Crystal record: InGa2Al2P3Sb2 (C2)

InGa2Al2P3Sb2 was built from In3Al2As3Sb2 (Imm2; itself made from InAs by substitution) by replacing As by P, then replacing 66.7% of the In by Ga in an ordered pattern.

Structure relaxed by HSE06 in the program VASP. Relaxed separately: r2SCAN (VASP).

Computing times, on virtual CPUs of a shared Intel Xeon server
Method | k-points | One run
HSE06 (VASP) | 2×2×2 | 14 min on 16 CPUs
r2SCAN (VASP) | 4×4×4 | 2.9 min on 12 CPUs
MS2 (VASP) | 4×4×4 | 9.2 min on 6 CPUs
TASK (VASP) | 4×4×4 | 20 min on 6 CPUs
N12-SX (VASP) | 2×2×2 | 4.9 min on 16 CPUs
One run is the wall time to compute the 20-atom cell from scratch, at fixed geometry with those k-points, plus any analysis of its bands, orbitals and charges, which differs between methods. Semilocal runs correct the energies, forces and stresses of HSE06 (VASP) for a coarse k-mesh, and a single run's time leaves them out.

Spin-orbit coupling is left out of the properties listed below, though the crystal holds Sb. The formation energy's elemental references include orthorhombic P. The HSE06 k-mesh is coarse, which can put its gap about 0.1 eV off.

data_InGa2Al2P3Sb2
_symmetry_space_group_name_H-M 'C2'
_symmetry_Int_Tables_number 5
_cell_length_a 5.82
_cell_length_b 29.03
_cell_length_c 5.831
_cell_angle_alpha 90
_cell_angle_beta 90.12
_cell_angle_gamma 90
loop_
_atom_site_label
_atom_site_fract_x
_atom_site_fract_y
_atom_site_fract_z
Al1 0 0.0018 0
Al2 0 0.5034 0.5
Al3 0 0.2023 0
Al4 0 0.7017 0.5
P1 0.2631 0.2454 0.2405
P2 0.2488 0.8409 0.2275
P3 0.2479 0.1584 0.7485
Ga1 0 0.7931 0
In1 0 0.2932 0.5
Ga2 0 0.3878 0
In2 0 0.8889 0.5
Ga3 0 0.6135 0
Ga4 0 0.1136 0.5
Sb1 0.2357 0.4473 0.2415
Sb2 0.2471 0.0584 0.2502

At 0 K, the machine-learned potential SevenNet-0+D3(BJ) finds no imaginary vibration in a supercell of 80 atoms. Its HSE06 energy of mixing from In3Al2P3Sb2 and Ga3Al2P3Sb2 in the Imm2 structure is +3 meV/atom.

Property | Method and value
Band gap (eV) | HSE06 gives 1.23, r2SCAN gives 0.83
Formation energy (eV/atom) | HSE06 gives −0.365, r2SCAN gives −0.368
Volume per atom (Å³) | HSE06 gives 24.63, r2SCAN gives 24.67

In HSE06 the gap is direct in this ordered cell; the valence edge is mainly Sb p. PBEsol in the program VASP disagrees on the band gap, giving 0.47 eV. The machine-learned potential SevenNet-0+D3(BJ) disagrees on the formation energy, giving −0.241 eV/atom.